Relaxed structures: Ni2Al

In Ni2Al, every Ni atom was replaced by Ag, Pt or Hg. Each began in the structure of Ni2Al, and the atoms and the lattice relaxed within its symmetry.

Ni2Al (Cmc21), relaxed in LDA (VASP):
{"group": "Cmc2_1", "cell": {"a": 2.563, "b": 8.019, "c": 6.57}, "sites": [["Al", "4a", 0, 0.3628, 0.1843], ["Ni", "4a", 0, 0.0864, 0.005], ["Ni", "4a", 0, 0.3627, 0.8237]]}

Ni2Al (Cmc21), relaxed in rMS-RPBEl (VASP):
{"group": "Cmc2_1", "cell": {"a": 2.594, "b": 8.148, "c": 6.675}, "sites": [["Al", "4a", 0, 0.3628, 0.1839], ["Ni", "4a", 0, 0.0869, 0.0049], ["Ni", "4a", 0, 0.3628, 0.8241]]}

Ag2Al (Cmc21), relaxed in r2SCAN (our DFT code):
{"group": "Cmc2_1", "cell": {"a": 2.93, "b": 9.222, "c": 7.521}, "sites": [["Ag", "4a", 0, 0.0773, 0.0024], ["Ag", "4a", 0, 0.3503, 0.8232], ["Al", "4a", 0, 0.369, 0.1874]]}

Ag2Al (Cmc21), relaxed in PBEsol (our DFT code):
{"group": "Cmc2_1", "cell": {"a": 2.922, "b": 9.12, "c": 7.439}, "sites": [["Ag", "4a", 0, 0.0786, 0.0029], ["Ag", "4a", 0, 0.3524, 0.8234], ["Al", "4a", 0, 0.367, 0.1867]]}

Ag2Al (Cmc21), relaxed in r2SCAN+rVV10 (our DFT code):
{"group": "Cmc2_1", "cell": {"a": 2.915, "b": 9.186, "c": 7.494}, "sites": [["Ag", "4a", 0, 0.0782, 0.0026], ["Ag", "4a", 0, 0.3511, 0.8235], ["Al", "4a", 0, 0.3686, 0.187]]}

Ag2Al (Cmc21), relaxed in HSE06 (our DFT code):
{"group": "Cmc2_1", "cell": {"a": 2.963, "b": 9.221, "c": 7.561}, "sites": [["Ag", "4a", 0, 0.0792, 0.0029], ["Ag", "4a", 0, 0.3525, 0.8239], ["Al", "4a", 0, 0.3673, 0.1862]]}

Pt2Al (Cmc21), relaxed in PBEsol (our DFT code):
{"group": "Cmc2_1", "cell": {"a": 2.792, "b": 9.207, "c": 6.993}, "sites": [["Al", "4a", 0, 0.3728, 0.1885], ["Pt", "4a", 0, 0.0636, 0.0027], ["Pt", "4a", 0, 0.3343, 0.8217]]}

Pt2Al (Cmc21), relaxed in r2SCAN+rVV10 (our DFT code):
{"group": "Cmc2_1", "cell": {"a": 2.798, "b": 9.306, "c": 6.93}, "sites": [["Al", "4a", 0, 0.3739, 0.1894], ["Pt", "4a", 0, 0.0611, 0.0021], ["Pt", "4a", 0, 0.3308, 0.8215]]}

Pt2Al (Cmc21), relaxed in HSE06 (our DFT code):
{"group": "Cmc2_1", "cell": {"a": 2.801, "b": 9.398, "c": 6.883}, "sites": [["Al", "4a", 0, 0.3741, 0.1893], ["Pt", "4a", 0, 0.0599, 0.0014], ["Pt", "4a", 0, 0.3283, 0.8223]]}

Hg2Al (P63mc), relaxed in PBEsol (our DFT code):
{"group": "P6_3mc", "cell": {"a": 4.337, "c": 8.114}, "sites": [["Al", "2b", "1/3", "2/3", 0.3245], ["Hg", "2a", 0, 0, 0.4793], ["Hg", "2b", "1/3", "2/3", 0.6832]]}

Hg2Al (P63mc), relaxed in LDA (VASP):
{"group": "P6_3mc", "cell": {"a": 4.296, "c": 8.056}, "sites": [["Al", "2b", "1/3", "2/3", 0.3245], ["Hg", "2a", 0, 0, 0.4795], ["Hg", "2b", "1/3", "2/3", 0.683]]}

Hg2Al (P63mc), relaxed in rMS-RPBEl (VASP):
{"group": "P6_3mc", "cell": {"a": 4.378, "c": 8.203}, "sites": [["Al", "2b", "1/3", "2/3", 0.3273], ["Hg", "2a", 0, 0, 0.4759], ["Hg", "2b", "1/3", "2/3", 0.6837]]}

Hg2Al (P63mc), relaxed in r2SCAN+rVV10 (our DFT code):
{"group": "P6_3mc", "cell": {"a": 4.344, "c": 8.183}, "sites": [["Al", "2b", "1/3", "2/3", 0.3269], ["Hg", "2a", 0, 0, 0.4771], ["Hg", "2b", "1/3", "2/3", 0.683]]}

Pt2Al (Cmc21), held on the lattice of Ni2Al, relaxed in r2SCAN (our DFT code):
{"group": "Cmc2_1", "cell": {"a": 2.582, "b": 8.118, "c": 6.66}, "sites": [["Al", "4a", 0, 0.37, 0.1833], ["Pt", "4a", 0, 0.0742, 0.0056], ["Pt", "4a", 0, 0.3439, 0.824]]}

Pt2Al (Cmc21), held on the lattice of Ni2Al, relaxed in PBEsol (our DFT code):
{"group": "Cmc2_1", "cell": {"a": 2.582, "b": 8.102, "c": 6.643}, "sites": [["Al", "4a", 0, 0.3693, 0.1832], ["Pt", "4a", 0, 0.075, 0.0055], ["Pt", "4a", 0, 0.3452, 0.8242]]}

Pt2Al (Cmc21), held on the lattice of Ni2Al, relaxed in r2SCAN+rVV10 (our DFT code):
{"group": "Cmc2_1", "cell": {"a": 2.573, "b": 8.1, "c": 6.647}, "sites": [["Al", "4a", 0, 0.3699, 0.1832], ["Pt", "4a", 0, 0.0745, 0.0056], ["Pt", "4a", 0, 0.3442, 0.8242]]}

Pt2Al (Cmc21), held on the lattice of Ni2Al, relaxed in HSE06 (our DFT code):
{"group": "Cmc2_1", "cell": {"a": 2.63, "b": 8.088, "c": 6.578}, "sites": [["Al", "4a", 0, 0.3692, 0.1841], ["Pt", "4a", 0, 0.0728, 0.0054], ["Pt", "4a", 0, 0.3439, 0.8235]]}
